Relaxed structures from a DFT study of P on Zn's site in ZnO (P63mc)

They can include metastable forms and reference structures, such as a clean host or a free molecule. Learned potentials proposed many of the starting structures, and made any amorphous part.

A periodic cell (O36PZn35, charge +3), relaxed in r2SCAN:
72
Lattice="9.7064 0 0 4.8532 8.406 0 0 0 10.4233" pbc="T T T"
Zn 3.34 1.932 0.02
Zn 6.408 1.935 0.019
P 9.713 1.853 0.022
Zn 8.019 4.71 0.022
Zn 11.439 4.706 0.026
Zn 6.481 7.379 0.016
Zn 12.975 7.379 0.018
Zn 9.73 7.476 0.038
O 9.731 1.863 1.582
O 4.864 4.661 1.948
O 3.238 1.864 1.951
O 6.489 1.868 1.95
O 8.1 4.655 1.954
O 11.336 4.655 1.956
O 6.474 7.467 1.95
O 9.718 7.465 1.995
O 12.961 7.469 1.951
Zn 1.726 0.867 2.632
Zn 4.863 0.926 2.625
Zn 7.995 0.868 2.629
Zn 3.259 3.733 2.627
Zn 6.467 3.737 2.628
Zn 9.716 3.846 2.635
Zn 4.862 6.512 2.625
Zn 8.1 6.533 2.627
Zn 11.333 6.532 2.628
O 1.623 0.939 4.561
O 4.869 0.944 4.585
O 8.114 0.941 4.556
O 3.244 3.735 4.586
O 6.495 3.731 4.587
O 9.721 3.73 4.563
O 4.865 6.548 4.584
O 8.098 6.534 4.588
O 11.346 6.535 4.589
Zn 3.259 1.875 5.213
Zn 6.481 1.872 5.221
Zn 9.724 1.873 5.184
Zn 4.872 4.674 5.194
Zn 8.097 4.675 5.224
Zn 11.348 4.677 5.223
Zn 6.486 7.463 5.213
Zn 9.724 7.477 5.199
Zn 12.957 7.467 5.221
O 3.226 1.845 7.215
O 6.494 1.849 7.22
O 9.714 1.861 7.18
O 4.86 4.66 7.169
O 8.112 4.654 7.223
O 11.317 4.654 7.223
O 6.482 7.476 7.213
O 9.715 7.463 7.177
O 12.949 7.477 7.221
Zn 1.612 0.924 7.701
Zn 8.107 0.928 7.711
Zn 9.714 3.716 7.716
Zn 4.859 0.91 7.786
Zn 3.255 3.729 7.771
Zn 6.465 3.733 7.772
Zn 4.862 6.513 7.77
Zn 8.11 6.535 7.787
Zn 11.317 6.536 7.792
O 4.873 0.925 9.783
O 3.248 3.732 9.758
O 6.499 3.736 9.758
O 4.874 6.55 9.757
O 8.117 6.542 9.786
O 11.337 6.539 9.79
O 1.294 1.132 9.935
O 8.436 1.124 9.923
O 9.728 3.328 9.937
Zn 4.874 4.676 10.404

A periodic cell (O36PZn35, charge +1), relaxed in r2SCAN:
72
Lattice="9.7064 0 0 4.8532 8.406 0 0 0 10.4233" pbc="T T T"
Zn 11.389 4.663 0.016
Zn 12.981 7.439 0.016
P 9.736 1.846 0.077
Zn 6.513 1.968 0.078
Zn 8.034 4.602 0.076
O 9.566 1.955 1.718
O 3.214 1.894 1.926
O 6.436 7.484 1.924
O 6.448 1.919 2.029
O 4.822 4.692 1.959
O 8.04 4.669 2.026
O 11.285 4.677 1.965
O 9.691 7.48 1.957
O 12.914 7.51 1.968
Zn 1.641 0.923 2.528
Zn 4.825 0.933 2.583
Zn 3.215 3.751 2.596
Zn 4.827 6.551 2.597
Zn 8.068 6.562 2.583
Zn 11.293 6.554 2.619
Zn 7.987 0.923 2.659
Zn 6.408 3.777 2.686
Zn 9.671 3.831 2.655
O 1.59 0.955 4.48
O 4.864 0.935 4.55
O 8.094 0.957 4.6
O 9.698 3.731 4.597
O 3.209 3.769 4.56
O 6.454 3.754 4.646
O 8.095 6.535 4.551
O 11.321 6.545 4.595
O 4.816 6.558 4.561
Zn 3.239 1.881 5.129
Zn 6.468 7.474 5.134
Zn 6.445 1.878 5.249
Zn 9.725 1.868 5.229
Zn 4.821 4.699 5.221
Zn 11.317 4.685 5.248
Zn 9.691 7.486 5.218
Zn 12.929 7.484 5.248
Zn 8.078 4.697 5.252
O 3.278 1.904 7.073
O 6.465 7.411 7.08
O 9.758 1.831 7.218
O 6.49 1.859 7.228
O 8.108 4.647 7.231
O 4.833 4.681 7.193
O 11.29 4.656 7.246
O 9.7 7.473 7.187
O 12.932 7.505 7.246
Zn 1.695 0.885 7.745
Zn 4.807 0.932 7.843
Zn 8.104 0.963 7.793
Zn 3.233 3.713 7.796
Zn 6.447 3.743 7.798
Zn 9.693 3.696 7.797
Zn 4.867 6.547 7.796
Zn 11.298 6.546 7.823
Zn 8.07 6.563 7.843
O 2.446 0.477 9.425
O 5.104 0.916 9.795
O 3.236 3.704 9.783
O 6.444 3.762 9.777
O 8.226 6.347 9.798
O 11.372 6.515 9.806
O 4.885 6.575 9.784
O 8.335 1.164 9.977
O 9.641 3.403 9.98
Zn 3.372 1.818 10.372
Zn 4.836 4.695 10.405
Zn 6.583 7.418 10.367
Zn 9.706 7.48 10.391

A periodic cell (O70PZn69, charge +3), relaxed in r2SCAN:
140
Lattice="9.7064 5.604 -5.2116 3.2355 11.208 5.2116 11.3242 -2.802 5.2116" pbc="T T T"
O 9.701 7.465 -3.645
O 8.11 4.678 -3.264
O 11.308 4.672 -3.255
Zn 6.473 3.722 -2.622
Zn 9.707 3.712 -2.581
Zn 7.992 6.48 -2.586
Zn 11.414 6.479 -2.589
O 6.479 3.74 -0.652
O 8.111 6.55 -0.666
O 11.309 6.552 -0.669
O 9.713 9.318 -0.67
O 9.71 3.742 -0.62
O 12.942 3.739 -0.631
O 16.217 3.729 -0.65
O 14.55 6.529 -0.645
O 12.95 9.339 -0.621
O 11.322 12.128 -0.647
Zn 3.322 1.936 0.02
Zn 6.463 1.872 -0.026
Zn 9.693 1.874 0.005
Zn 12.947 1.875 0.001
Zn 4.877 4.681 -0.017
Zn 8.09 4.674 0.002
Zn 11.329 4.679 0.004
Zn 14.566 4.66 -0.02
Zn 17.711 4.739 0.014
Zn 6.475 7.468 0.002
Zn 9.713 7.474 0.023
Zn 12.945 7.474 0.009
Zn 16.143 7.484 -0.005
Zn 8.099 10.268 0.003
Zn 11.332 10.267 0.009
Zn 14.574 10.276 0.016
Zn 12.942 13.036 -0.004
O 6.447 1.875 1.949
O 17.814 4.68 1.949
O 4.838 -0.931 1.971
O 3.212 1.877 1.952
O 9.71 1.86 2.01
O 12.94 1.864 2.006
O 16.2 1.876 1.951
O 1.616 4.64 1.95
O 4.844 4.662 1.951
O 8.088 4.671 1.968
O 11.327 4.679 1.971
O 14.569 4.672 1.958
O 6.472 7.467 1.968
O 9.707 7.471 1.979
O 12.941 7.47 1.977
O 16.178 7.464 1.968
O 19.407 7.454 1.957
O 8.1 10.267 1.97
O 11.324 10.271 1.976
O 14.561 10.273 1.995
O 17.79 10.262 1.963
O 9.716 13.076 1.957
O 12.939 13.078 1.969
O 16.167 13.075 1.963
Zn 11.327 0.927 2.471
Zn 4.854 0.931 2.596
Zn 8.056 0.948 2.564
Zn 14.59 0.944 2.563
Zn 3.254 3.744 2.634
Zn 6.468 3.742 2.591
Zn 16.169 3.736 2.591
Zn 9.709 3.752 2.584
Zn 12.947 3.756 2.582
Zn 4.86 6.528 2.592
Zn 8.088 6.536 2.605
Zn 11.327 6.545 2.613
Zn 14.556 6.539 2.603
Zn 17.774 6.546 2.63
Zn 21.025 6.644 2.622
Zn 6.488 9.331 2.583
Zn 9.716 9.336 2.612
Zn 12.94 9.337 2.609
Zn 16.179 9.332 2.61
Zn 19.398 9.353 2.606
Zn 8.11 12.131 2.581
Zn 11.327 12.135 2.604
Zn 14.557 12.143 2.611
Zn 17.778 12.129 2.595
Zn 16.184 14.922 2.607
O 8.081 0.933 4.548
O 14.559 0.93 4.545
O 3.234 9.329 4.547
O 6.474 3.733 4.568
O 9.724 3.705 4.568
O 12.919 3.702 4.565
O 16.186 3.736 4.56
O 4.856 6.535 4.569
O 8.088 6.536 4.577
O 11.325 6.532 4.591
O 14.557 6.528 4.588
O 17.802 6.534 4.591
O 9.703 9.342 4.591
O 12.935 9.335 4.599
O 16.189 9.325 4.599
O 19.42 9.332 4.579
O 6.454 9.368 4.567
O 8.05 12.137 4.564
O 11.318 12.144 4.588
O 17.79 12.135 4.585
O 14.555 12.157 4.6
O 21.05 12.165 4.562
O 10.054 -1.673 4.704
O 12.599 -1.683 4.701
O 11.317 0.542 4.699
Zn 14.563 10.275 5.141
P 11.33 -0.932 5.214
Zn 9.592 1.907 5.234
Zn 13.046 1.905 5.23
Zn 8.086 4.67 5.196
Zn 11.32 4.671 5.207
Zn 14.561 4.658 5.185
Zn 6.472 7.467 5.196
Zn 9.702 7.468 5.206
Zn 12.942 7.464 5.206
Zn 16.175 7.454 5.214
Zn 4.831 10.155 5.233
Zn 8.088 10.268 5.206
Zn 11.318 10.277 5.207
Zn 17.808 10.267 5.209
Zn 21.036 10.267 5.191
Zn 22.668 12.964 5.224
Zn 19.41 13.064 5.185
O 14.557 4.643 7.16
O 11.322 4.651 7.183
O 9.693 7.461 7.186
O 12.942 7.475 7.216
O 16.174 7.474 7.219
O 11.329 10.27 7.217
O 14.56 10.272 7.168
O 17.792 10.267 7.215
Zn 12.946 9.341 7.677
Zn 16.174 9.339 7.679
Zn 12.944 3.732 7.806
Zn 11.307 6.524 7.788
Zn 14.556 6.499 7.774
Zn 9.689 9.327 7.788

A periodic cell (O36PZn35, charge +3), relaxed in HSE06:
72
Lattice="9.7064 0 0 4.8532 8.406 0 0 0 10.4233" pbc="T T T"
Zn 3.335 1.934 0.03
Zn 6.407 1.935 0.028
P 9.719 1.861 0.015
Zn 8.006 4.705 0.027
Zn 11.442 4.707 0.028
Zn 6.468 7.371 0.026
Zn 12.979 7.369 0.026
Zn 9.724 7.47 0.027
O 9.721 1.865 1.574
O 3.244 1.869 1.958
O 6.486 1.869 1.958
O 4.865 4.665 1.955
O 8.096 4.66 1.956
O 11.34 4.659 1.957
O 6.476 7.466 1.956
O 9.719 7.467 1.987
O 12.961 7.466 1.957
Zn 1.732 0.868 2.621
Zn 4.864 0.922 2.63
Zn 7.99 0.864 2.627
Zn 3.262 3.739 2.638
Zn 6.467 3.74 2.637
Zn 9.717 3.854 2.624
Zn 4.865 6.515 2.635
Zn 8.105 6.536 2.63
Zn 11.331 6.535 2.63
O 1.626 0.934 4.548
O 9.72 3.727 4.55
O 4.868 0.937 4.591
O 8.107 0.933 4.551
O 3.243 3.729 4.595
O 6.492 3.731 4.595
O 4.868 6.542 4.594
O 8.099 6.533 4.59
O 11.344 6.533 4.59
Zn 3.258 1.869 5.212
Zn 6.478 1.871 5.215
Zn 9.72 1.866 5.152
Zn 4.868 4.668 5.199
Zn 8.097 4.674 5.213
Zn 11.346 4.673 5.213
Zn 6.487 7.46 5.211
Zn 9.722 7.47 5.205
Zn 12.957 7.461 5.214
O 3.235 1.853 7.217
O 6.495 1.854 7.218
O 9.718 1.861 7.15
O 4.864 4.663 7.179
O 8.115 4.658 7.217
O 11.32 4.658 7.217
O 6.484 7.48 7.216
O 9.718 7.466 7.186
O 12.952 7.481 7.218
Zn 1.617 0.934 7.678
Zn 8.113 0.936 7.685
Zn 9.717 3.714 7.684
Zn 4.864 0.913 7.793
Zn 3.256 3.736 7.779
Zn 6.471 3.737 7.78
Zn 4.864 6.518 7.78
Zn 8.113 6.539 7.792
Zn 11.323 6.539 7.793
O 4.87 0.93 9.796
O 3.245 3.729 9.771
O 6.493 3.732 9.77
O 4.871 6.54 9.771
O 8.105 6.537 9.796
O 11.34 6.538 9.795
O 1.291 1.128 9.924
O 8.443 1.124 9.923
O 9.724 3.335 9.924
Zn 4.869 4.668 10.409

A periodic cell (O36PZn35, charge +2, net moment 1 μB), relaxed in HSE06:
72
Lattice="9.7064 0 0 4.8532 8.406 0 0 0 10.4233" pbc="T T T"
Zn 3.329 1.927 0.026
Zn 6.415 1.927 0.023
P 9.714 1.864 0.013
Zn 8.017 4.702 0.022
Zn 11.431 4.703 0.025
Zn 6.474 7.374 0.022
Zn 12.975 7.378 0.021
Zn 9.723 7.471 0.028
O 9.725 1.863 1.567
O 3.244 1.868 1.958
O 6.491 1.869 1.957
O 4.867 4.664 1.957
O 8.101 4.658 1.956
O 11.341 4.658 1.957
O 6.478 7.468 1.955
O 9.721 7.467 1.989
O 12.964 7.468 1.955
Zn 1.73 0.87 2.623
Zn 4.867 0.924 2.626
Zn 7.999 0.868 2.626
Zn 3.262 3.737 2.634
Zn 6.471 3.738 2.631
Zn 9.719 3.847 2.623
Zn 4.866 6.515 2.631
Zn 8.106 6.534 2.625
Zn 11.334 6.534 2.626
O 1.624 0.933 4.552
O 4.867 0.938 4.587
O 8.108 0.934 4.554
O 3.242 3.729 4.593
O 6.489 3.73 4.592
O 9.719 3.725 4.552
O 4.867 6.54 4.59
O 8.097 6.531 4.587
O 11.343 6.531 4.587
Zn 3.257 1.869 5.214
Zn 6.477 1.871 5.215
Zn 9.72 1.866 5.165
Zn 4.867 4.667 5.201
Zn 8.095 4.673 5.214
Zn 11.345 4.672 5.215
Zn 6.485 7.459 5.213
Zn 9.721 7.47 5.2
Zn 12.957 7.46 5.214
O 3.233 1.853 7.215
O 6.496 1.855 7.215
O 9.718 1.864 7.161
O 4.863 4.665 7.179
O 8.114 4.66 7.214
O 11.32 4.659 7.215
O 6.484 7.483 7.213
O 9.718 7.468 7.178
O 12.953 7.482 7.214
Zn 1.618 0.934 7.696
Zn 8.11 0.935 7.697
Zn 9.716 3.719 7.698
Zn 4.863 0.914 7.796
Zn 3.255 3.736 7.784
Zn 6.471 3.738 7.784
Zn 4.865 6.52 7.784
Zn 8.112 6.542 7.795
Zn 11.321 6.541 7.796
O 4.87 0.931 9.795
O 3.243 3.729 9.773
O 6.494 3.731 9.772
O 4.871 6.542 9.773
O 8.106 6.535 9.794
O 11.339 6.537 9.795
O 1.28 1.133 9.926
O 8.444 1.126 9.922
O 9.721 3.331 9.922
Zn 4.87 4.667 10.411

A periodic cell (O36PZn35, charge +1), relaxed in HSE06:
72
Lattice="9.7064 0 0 4.8532 8.406 0 0 0 10.4233" pbc="T T T"
Zn 11.391 4.66 0.025
Zn 12.983 7.433 0.022
P 9.739 1.85 0.074
Zn 6.5 1.969 0.085
Zn 8.024 4.602 0.085
O 9.556 1.954 1.708
O 3.213 1.891 1.925
O 6.444 7.483 1.924
O 6.44 1.914 2.033
O 4.82 4.695 1.957
O 8.036 4.675 2.033
O 11.282 4.676 1.972
O 9.693 7.481 1.963
O 12.915 7.508 1.971
Zn 1.646 0.918 2.521
Zn 4.821 0.934 2.592
Zn 3.217 3.75 2.593
Zn 4.833 6.554 2.593
Zn 8.073 6.566 2.591
Zn 11.295 6.555 2.625
Zn 7.978 0.92 2.657
Zn 6.406 3.774 2.678
Zn 9.665 3.835 2.654
O 1.594 0.953 4.473
O 4.859 0.938 4.559
O 8.093 0.953 4.595
O 9.697 3.729 4.594
O 3.212 3.767 4.558
O 6.451 3.754 4.637
O 8.093 6.54 4.56
O 11.32 6.546 4.601
O 4.821 6.555 4.559
Zn 3.235 1.885 5.137
Zn 6.464 7.476 5.14
Zn 6.447 1.879 5.238
Zn 9.725 1.862 5.213
Zn 4.822 4.696 5.219
Zn 8.075 4.694 5.238
Zn 11.317 4.682 5.235
Zn 9.691 7.488 5.222
Zn 12.933 7.482 5.236
O 3.288 1.905 7.082
O 6.467 7.409 7.086
O 9.762 1.833 7.204
O 6.497 1.863 7.221
O 8.109 4.647 7.222
O 4.834 4.684 7.193
O 11.293 4.66 7.237
O 9.702 7.472 7.193
O 12.933 7.503 7.238
Zn 1.704 0.885 7.748
Zn 8.113 0.963 7.772
Zn 3.236 3.715 7.796
Zn 6.45 3.747 7.801
Zn 9.696 3.695 7.773
Zn 11.303 6.549 7.829
Zn 4.87 6.55 7.798
Zn 4.818 0.929 7.854
Zn 8.074 6.564 7.855
O 2.446 0.474 9.423
O 5.099 0.917 9.81
O 3.233 3.709 9.786
O 6.442 3.76 9.785
O 8.224 6.343 9.812
O 11.376 6.511 9.816
O 4.882 6.576 9.787
O 8.336 1.175 9.988
O 9.633 3.399 9.983
Zn 3.354 1.817 10.364
Zn 4.835 4.697 10.401
Zn 6.579 7.427 10.362
Zn 9.705 7.475 10.391

A periodic cell (O36PZn35, charge +3), relaxed in DD-RSH-CAM:
72
Lattice="9.7064 0 0 4.8532 8.406 0 0 0 10.4233" pbc="T T T"
Zn 3.331 1.935 0.03
Zn 6.407 1.934 0.029
P 9.721 1.864 0.019
Zn 8.005 4.704 0.03
Zn 11.439 4.702 0.031
Zn 6.468 7.368 0.027
Zn 12.976 7.37 0.028
Zn 9.723 7.471 0.026
O 9.722 1.862 1.569
O 3.244 1.869 1.96
O 6.487 1.87 1.96
O 4.865 4.664 1.957
O 8.097 4.66 1.96
O 11.34 4.66 1.961
O 6.475 7.467 1.959
O 9.719 7.467 1.989
O 12.962 7.467 1.96
Zn 1.736 0.867 2.619
Zn 4.865 0.922 2.625
Zn 7.99 0.865 2.622
Zn 3.263 3.739 2.633
Zn 6.467 3.74 2.634
Zn 9.718 3.854 2.618
Zn 4.866 6.513 2.632
Zn 8.106 6.538 2.624
Zn 11.33 6.537 2.625
O 9.719 3.728 4.549
O 1.626 0.933 4.551
O 4.867 0.935 4.588
O 8.108 0.934 4.552
O 3.245 3.731 4.593
O 6.49 3.73 4.593
O 4.867 6.54 4.592
O 8.1 6.533 4.588
O 11.342 6.532 4.589
Zn 3.259 1.871 5.21
Zn 6.475 1.87 5.213
Zn 9.721 1.866 5.152
Zn 4.868 4.668 5.208
Zn 8.094 4.673 5.213
Zn 11.347 4.673 5.213
Zn 6.486 7.457 5.21
Zn 9.721 7.47 5.211
Zn 12.956 7.458 5.213
O 9.718 1.863 7.147
O 3.234 1.853 7.216
O 6.498 1.854 7.218
O 4.865 4.665 7.186
O 8.115 4.658 7.218
O 11.322 4.658 7.218
O 6.485 7.481 7.215
O 9.719 7.467 7.193
O 12.954 7.481 7.218
Zn 1.615 0.935 7.673
Zn 8.116 0.936 7.677
Zn 9.718 3.714 7.677
Zn 4.865 0.917 7.792
Zn 3.257 3.735 7.777
Zn 6.473 3.736 7.778
Zn 4.866 6.521 7.778
Zn 8.111 6.539 7.791
Zn 11.326 6.539 7.793
O 4.868 0.931 9.795
O 3.246 3.731 9.769
O 6.491 3.731 9.77
O 4.868 6.541 9.77
O 8.106 6.536 9.795
O 11.339 6.535 9.796
O 1.281 1.13 9.935
O 8.453 1.132 9.933
O 9.719 3.325 9.932
Zn 4.868 4.668 10.409

A periodic cell (O36PZn35, charge +1), relaxed in DD-RSH-CAM:
72
Lattice="9.7064 0 0 4.8532 8.406 0 0 0 10.4233" pbc="T T T"
Zn 11.39 4.661 0.03
Zn 12.983 7.429 0.029
P 9.719 1.857 0.089
Zn 6.495 1.968 0.085
Zn 8.018 4.609 0.086
O 9.543 1.967 1.705
O 3.216 1.892 1.929
O 6.442 7.483 1.929
O 6.437 1.917 2.037
O 4.818 4.694 1.959
O 8.034 4.678 2.036
O 11.285 4.676 1.975
O 9.695 7.48 1.966
O 12.919 7.506 1.976
Zn 1.656 0.916 2.521
Zn 4.821 0.933 2.589
Zn 7.976 0.922 2.647
Zn 3.219 3.748 2.593
Zn 9.664 3.841 2.649
Zn 4.837 6.551 2.594
Zn 8.073 6.569 2.589
Zn 11.297 6.555 2.619
Zn 6.406 3.776 2.676
O 1.594 0.952 4.476
O 4.861 0.932 4.557
O 8.091 0.952 4.591
O 9.696 3.732 4.592
O 3.213 3.765 4.56
O 6.452 3.753 4.637
O 8.098 6.539 4.558
O 11.32 6.545 4.597
O 4.822 6.554 4.561
Zn 3.239 1.883 5.138
Zn 6.467 7.47 5.141
Zn 6.445 1.878 5.24
Zn 9.725 1.863 5.207
Zn 4.824 4.694 5.223
Zn 8.073 4.695 5.241
Zn 11.318 4.682 5.234
Zn 9.694 7.485 5.226
Zn 12.932 7.479 5.233
O 3.289 1.907 7.082
O 6.469 7.408 7.086
O 9.765 1.833 7.198
O 6.5 1.864 7.224
O 8.11 4.646 7.226
O 4.838 4.682 7.198
O 11.295 4.658 7.239
O 9.708 7.473 7.2
O 12.938 7.505 7.239
Zn 1.715 0.88 7.738
Zn 4.822 0.931 7.848
Zn 8.12 0.966 7.754
Zn 3.237 3.717 7.793
Zn 6.455 3.746 7.802
Zn 9.698 3.691 7.759
Zn 4.871 6.55 7.794
Zn 11.31 6.546 7.823
Zn 8.08 6.562 7.848
O 2.446 0.469 9.418
O 5.092 0.918 9.804
O 3.228 3.707 9.785
O 6.436 3.762 9.787
O 8.22 6.348 9.807
O 11.373 6.513 9.813
O 4.879 6.573 9.785
O 8.337 1.188 10.003
O 9.615 3.39 10.006
Zn 3.348 1.813 10.364
Zn 4.828 4.694 10.402
Zn 6.578 7.426 10.363
Zn 9.705 7.476 10.395

A periodic cell (O36PZn35, charge +2, net moment 1 μB), relaxed in DD-RSH-CAM:
72
Lattice="9.7064 0 0 4.8532 8.406 0 0 0 10.4233" pbc="T T T"
Zn 3.329 1.93 0.03
Zn 6.411 1.928 0.028
P 9.727 1.861 0.014
Zn 8.011 4.702 0.027
Zn 11.432 4.702 0.028
Zn 6.469 7.369 0.027
Zn 12.975 7.375 0.026
Zn 9.722 7.469 0.026
O 9.717 1.865 1.56
O 3.245 1.871 1.962
O 6.489 1.871 1.962
O 4.867 4.665 1.959
O 8.098 4.659 1.96
O 11.341 4.658 1.961
O 6.477 7.467 1.96
O 9.721 7.468 1.99
O 12.964 7.468 1.961
Zn 1.732 0.87 2.616
Zn 4.866 0.923 2.624
Zn 7.994 0.867 2.624
Zn 3.264 3.74 2.635
Zn 6.469 3.741 2.635
Zn 9.719 3.852 2.62
Zn 4.866 6.514 2.633
Zn 8.107 6.536 2.623
Zn 11.333 6.535 2.623
O 1.625 0.933 4.547
O 4.866 0.935 4.588
O 8.106 0.932 4.553
O 3.244 3.729 4.595
O 6.489 3.73 4.596
O 9.719 3.726 4.551
O 4.867 6.539 4.593
O 8.099 6.533 4.587
O 11.342 6.532 4.587
Zn 3.257 1.868 5.211
Zn 6.476 1.869 5.213
Zn 9.72 1.864 5.155
Zn 4.867 4.667 5.205
Zn 8.095 4.673 5.211
Zn 11.346 4.672 5.212
Zn 6.485 7.459 5.209
Zn 9.721 7.469 5.207
Zn 12.956 7.458 5.213
O 9.718 1.864 7.148
O 3.235 1.856 7.214
O 6.497 1.857 7.216
O 4.865 4.665 7.184
O 8.114 4.659 7.214
O 11.322 4.659 7.215
O 6.484 7.481 7.212
O 9.719 7.468 7.188
O 12.955 7.483 7.215
Zn 1.616 0.936 7.679
Zn 8.114 0.937 7.685
Zn 9.718 3.716 7.685
Zn 4.865 0.917 7.795
Zn 3.256 3.737 7.784
Zn 6.473 3.738 7.785
Zn 4.865 6.521 7.784
Zn 8.112 6.54 7.794
Zn 11.325 6.54 7.795
O 4.867 0.93 9.796
O 3.243 3.73 9.774
O 6.491 3.73 9.775
O 4.867 6.541 9.774
O 8.105 6.536 9.794
O 11.339 6.535 9.795
O 1.282 1.131 9.922
O 8.456 1.137 9.932
O 9.716 3.321 9.927
Zn 4.867 4.667 10.411
